PbMgBr2I2 (Pmm2)

PbMgBr2I2 was derived from CdHgBr2I2 (Pmm2; itself made from HgI2 by substitution) by replacing Hg by Mg, then replacing Cd by Pb.

How was it computed?
We optimised the atoms and lattice with plane-wave PBE+D3(BJ) in Quantum ESPRESSO, keeping the symmetry. We then ran the hybrid HSE06@PBE (GPAW) on the result. For comparison we relaxed it with the machine-learned potential MACE-MPA-0+D3(BJ).

Computing times, on virtual CPUs of a shared server
Method | k-points | One run
PBE+D3(BJ) (Quantum ESPRESSO) | 7×7×2 | 2.9 min on 2 CPUs
r2SCAN+D3(BJ) (VASP) | 7×7×2 | not given
HSE06@PBE (GPAW) | 4×4×1 | not given
MACE-MPA-0+D3(BJ) | n/a | under 1 s on 1 CPU
One run is the wall time to compute the 6-atom cell from scratch, at fixed geometry with those k-points, plus any analysis of its bands, orbitals and charges, which differs between methods.

The HSE06@PBE k-mesh misses a band edge, which was reached by a step of 0.14 eV along the PBE+D3(BJ) bands. Spin-orbit coupling is left out of the properties listed below, though the crystal holds I and Pb. The formation energy's elemental references include the Br2 molecule and the I2 molecule.

Where are the atoms?
The crystal is orthorhombic (Pmm2). Its primitive cell in extended XYZ format, in Å:
6
Lattice="0 0 4.336 4.6285 0 0 0 11.7595 0" pbc="T T T"
Br 0 7.251 2.168
Br 0 1.931 2.168
Pb 2.314 0.177 2.168
I 2.314 9.745 0
I 2.314 4.391 0
Mg 0 5.904 0

What is known of its stability?
At 0 K, MACE-MPA-0+D3(BJ) finds it unstable, with imaginary vibration at the zone centre (down to 31i cm⁻¹).

What does the calculation predict?
Band gap (eV): PBE+D3(BJ) gives 2.26, HSE06@PBE gives 2.86
Formation energy (eV/atom): PBE+D3(BJ) gives −1.129, MACE-MPA-0+D3(BJ) gives −1.176
Volume per atom (Å³): PBE+D3(BJ) gives 39.33, MACE-MPA-0+D3(BJ) gives 38.95

In PBE+D3(BJ) the gap is indirect; the valence edge is mainly I p and Br p; the conduction edge is mainly Pb p and I p. Local-orbital LDA in the program CP2K has no result, as its relaxation didn't settle in 14 steps.